Cr3Mo3Sn2 (R-3)

This crystal was derived from Mo3Sn (Pm-3n) by making a 2 + 2 superlattice of Mo and V (111) planes, then replacing V by Cr.

How was it computed?
r2SCAN: meta-GGA DFT, gave the structure
HSE06: hybrid DFT, relaxed for itself
PBEsol: plane-wave DFT, relaxed for itself

Computing times, on virtual CPUs of a shared AMD EPYC server
Method | k-points | One run
r2SCAN | 7×7×7 | 90 s on 2 CPUs
PBEsol | 7×7×7 | 1.7 min on 1 CPU
r2SCAN (second run) | 7×7×7 | 71 s on 2 CPUs
HSE06 | 7×7×7 | 93 s on 16 CPUs
One run is the wall time to compute the 16-atom cell from scratch, at fixed geometry with those k-points, plus any analysis of its bands, orbitals and charges, which differs between methods.

The properties listed below are for a state with no moment on Cr. HSE06 tends to make a metal's bands too wide and its moments too large, so a GGA is often nearer to measurement. The density of states is a broadened average over interpolated bands, and can be 20% or more from the value at the Fermi level itself.

Where are the atoms?
The crystal is trigonal (R-3). Its primitive cell in POSCAR format:
Cr3Mo3Sn2
1.0
7.0066 0 0
-3.5033 6.0679 0
0 4.0452 5.6759
Cr Mo Sn
6 6 4
Direct
0.1247 0.0044 0.3766
0.8753 0.9956 0.6234
0.3809 0.2562 0.6234
0.6191 0.7438 0.3766
0.1203 0.5013 0.6234
0.8797 0.4987 0.3766
0.6279 0.9994 0.8727
0.3721 0.0006 0.1273
0.8722 0.2443 0.1273
0.1278 0.7557 0.8727
0.6285 0.5006 0.1273
0.3715 0.4994 0.8727
0 0 0
0.5 0 0.5
0.2432 0.4863 0.2705
0.7568 0.5137 0.7295

What is known of its stability?
At 0 K, PBEsol finds no imaginary vibration at the zone centre. In r2SCAN it is unstable against its elements.

What does the calculation predict?
Method | Formation energy (eV/atom) | Volume per atom (Å³) | Bulk modulus (GPa) | Density of states within 0.4 eV of E_F (states/eV per atom)
r2SCAN | 0.303 | 15.08 | n/a | 0.77
HSE06 | 0.634 | 14.81 | n/a | 0.55
PBEsol | 0.147 | 14.83 | 224 | 0.81

It has no band gap in r2SCAN, and the states at the Fermi level are mainly Cr d and Mo d. It has none in HSE06 either.